Relaxed structures: Co2Cu3Ni3

In Co2Cu3Ni3, every Ni atom was replaced by Fe or Pt. Each began in the structure of Co2Cu3Ni3, and the atoms and the lattice relaxed within its symmetry.

Co2Cu3Ni3 (Pm), spin-polarized, relaxed in PBEsol:
{"group": "Pm", "cell": {"a": 4.975, "b": 3.474, "c": 5.504, "beta": 115.66}, "sites": [["Co", "1a", 0.0046, 0, 0.0002], ["Co", "1b", 0.1254, 0.5, 0.7544], ["Cu", "1a", 0.7463, 0, 0.4976], ["Cu", "1b", 0.377, 0.5, 0.2492], ["Cu", "1b", 0.6239, 0.5, 0.7527], ["Ni", "1a", 0.241, 0, 0.4986], ["Ni", "1a", 0.5, 0, 0.9953], ["Ni", "1b", 0.8818, 0.5, 0.2519]]}

Co2Cu3Fe3 (Pm), spin-polarized, relaxed in r2SCAN:
{"group": "Pm", "cell": {"a": 5.125, "b": 3.54, "c": 5.61, "beta": 115.07}, "sites": [["Co", "1a", 0.0038, 0, 0.0033], ["Co", "1b", 0.13, 0.5, 0.7537], ["Cu", "1a", 0.748, 0, 0.5063], ["Cu", "1b", 0.3795, 0.5, 0.252], ["Cu", "1b", 0.6263, 0.5, 0.7468], ["Fe", "1a", 0.2406, 0, 0.4933], ["Fe", "1a", 0.4981, 0, 0.9991], ["Fe", "1b", 0.8738, 0.5, 0.2455]]}

Co2Cu3Pt3 (Pm), spin-polarized, relaxed in r2SCAN:
{"group": "Pm", "cell": {"a": 5.223, "b": 3.825, "c": 5.64, "beta": 111.89}, "sites": [["Co", "1a", 0.9995, 0, 0.9895], ["Co", "1b", 0.1203, 0.5, 0.7584], ["Cu", "1a", 0.751, 0, 0.5091], ["Cu", "1b", 0.3794, 0.5, 0.2525], ["Cu", "1b", 0.6269, 0.5, 0.7426], ["Pt", "1a", 0.2508, 0, 0.4982], ["Pt", "1a", 0.4936, 0, 0.002], ["Pt", "1b", 0.8784, 0.5, 0.2477]]}

Co2Cu3Pt3 (Pm), held on the lattice of Co2Cu3Ni3, spin-polarized, relaxed in PBEsol:
{"group": "Pm", "cell": {"a": 4.975, "b": 3.474, "c": 5.504, "beta": 115.66}, "sites": [["Co", "1a", 0.9941, 0, 0.9843], ["Co", "1b", 0.1133, 0.5, 0.7573], ["Cu", "1a", 0.7565, 0, 0.5123], ["Cu", "1b", 0.3747, 0.5, 0.2487], ["Cu", "1b", 0.6366, 0.5, 0.7472], ["Pt", "1a", 0.2609, 0, 0.4995], ["Pt", "1a", 0.487, 0, 0.0003], ["Pt", "1b", 0.8767, 0.5, 0.2503]]}

Co2Cu3Pt3 (Pm), held on the lattice of Co2Cu3Ni3, spin-polarized, relaxed in r2SCAN:
{"group": "Pm", "cell": {"a": 4.982, "b": 3.54, "c": 5.458, "beta": 114.49}, "sites": [["Co", "1a", 0.9944, 0, 0.9823], ["Co", "1b", 0.1133, 0.5, 0.7593], ["Cu", "1a", 0.756, 0, 0.5122], ["Cu", "1b", 0.3769, 0.5, 0.2507], ["Cu", "1b", 0.6322, 0.5, 0.7443], ["Pt", "1a", 0.2592, 0, 0.4984], ["Pt", "1a", 0.4903, 0, 0.0028], ["Pt", "1b", 0.8776, 0.5, 0.2501]]}
